Relaxed structures: Sc2InAl2N5

Films of Sc2InAl2N5 with (100) faces were cut to different thicknesses. Each has the bulk's composition, and bare surfaces. Indices refer to the conventional cell of the ordered crystal (C2/m). The in-plane lattice was held at the bulk's, and all atoms relaxed.

Sc2InAl2N5 (C2/m), relaxed in PBEsol (VASP):
{"group": "C2/m", "cell": {"a": 10.117, "b": 3.101, "c": 7.606, "beta": 119.5}, "sites": [["Al", "4i", 0.1018, 0.5, 0.9042], ["In", "2c", 0, 0, 0.5], ["N", "2a", 0, 0, 0], ["N", "4i", 0.0954, 0.5, 0.3795], ["N", "4i", 0.2014, 0, 0.8235], ["Sc", "4i", 0.1981, 0, 0.2887]]}

The (100) surface of Sc2InAl2N5 (C2/m), 4.4 Å film, relaxed in PBEsol (VASP):
10
Lattice="7.6057 0 0 0 3.1006 0 0 0 16.5474" pbc="T T F"
Sc 3.583 1.55 6.555
N 0.265 1.55 6.869
N 4.678 0 7.082
Al 1.006 0 7.591
N 2.491 1.55 8.274
In 6.294 1.55 8.274
Al 3.976 0 8.956
N 0.304 0 9.465
N 4.718 1.55 9.679
Sc 1.399 1.55 9.993

The (100) surface of Sc2InAl2N5 (C2/m), 8.8 Å film, relaxed in PBEsol (VASP):
20
Lattice="7.6057 0 0 0 3.1006 0 0 0 20.95" pbc="T T F"
N 0.714 1.55 6.625
Sc 3.515 1.55 6.724
N 4.748 0 7.204
Al 1.118 0 7.577
In 6.372 1.55 7.761
N 2.631 1.55 8.482
N 0.001 0 9.117
Al 3.731 0 9.266
N 4.886 1.55 9.987
Sc 1.256 1.55 10.203
Sc 6.218 0 10.747
N 2.588 0 10.963
Al 3.743 1.55 11.684
N 7.472 1.55 11.833
N 4.843 0 12.468
In 1.101 0 13.189
Al 6.356 1.55 13.373
N 2.726 1.55 13.745
Sc 3.959 0 14.226
N 6.759 0 14.325

The (100) surface of Sc2InAl2N5 (C2/m), 13.2 Å film, relaxed in PBEsol (VASP):
30
Lattice="7.6057 0 0 0 3.1006 0 0 0 25.3526" pbc="T T F"
N 0.665 1.55 6.604
Sc 3.556 1.55 6.732
N 4.771 0 7.233
Al 1.096 0 7.518
In 6.365 1.55 7.804
N 2.63 1.55 8.455
N 0 0 9.104
Al 3.733 0 9.305
N 4.861 1.55 10.036
Sc 1.223 1.55 10.083
Sc 6.171 0 10.822
N 2.612 0 10.942
Al 3.759 1.55 11.845
N 7.401 1.55 11.802
In 1.179 0 12.676
N 4.982 0 12.676
Al 6.205 1.55 13.508
N 2.564 1.55 13.551
N 7.353 0 14.41
Sc 3.794 0 14.53
Sc 1.136 1.55 15.269
N 5.104 1.55 15.317
Al 6.232 0 16.048
N 2.358 0 16.248
N 7.334 1.55 16.898
In 3.599 1.55 17.548
Al 1.262 0 17.835
N 5.194 0 18.119
Sc 6.409 1.55 18.621
N 1.694 1.55 18.749

The (100) surface of Sc2InAl2N5 (C2/m), 17.6 Å film, relaxed in PBEsol (VASP):
40
Lattice="7.6057 0 0 0 3.1006 0 0 0 29.7552" pbc="T T F"
N 0.648 1.55 6.613
Sc 3.551 1.55 6.73
N 4.761 0 7.244
Al 1.089 0 7.524
In 6.357 1.55 7.822
N 2.624 1.55 8.451
N 0.002 0 9.117
Al 3.736 0 9.29
N 4.867 1.55 10.026
Sc 1.229 1.55 10.092
Sc 6.18 0 10.83
N 2.612 0 10.934
Al 3.762 1.55 11.807
N 7.405 1.55 11.824
In 1.172 0 12.705
N 4.979 0 12.654
N 2.576 1.55 13.531
Al 6.22 1.55 13.547
Sc 3.779 0 14.418
N 7.32 0 14.448
Sc 1.071 1.55 15.338
N 5.136 1.55 15.307
N 2.274 0 16.225
Al 6.236 0 16.208
In 3.678 1.55 17.05
N 7.477 1.55 17.101
Al 1.088 0 17.948
N 5.051 0 17.931
N 2.238 1.55 18.821
Sc 6.276 1.55 18.925
Sc 3.621 0 19.663
N 7.589 0 19.729
Al 1.114 1.55 20.465
N 4.848 1.55 20.638
N 2.226 0 21.305
In 6.099 0 21.934
Al 3.762 1.55 22.232
N 0.089 1.55 22.511
Sc 1.299 0 23.025
N 4.202 0 23.142
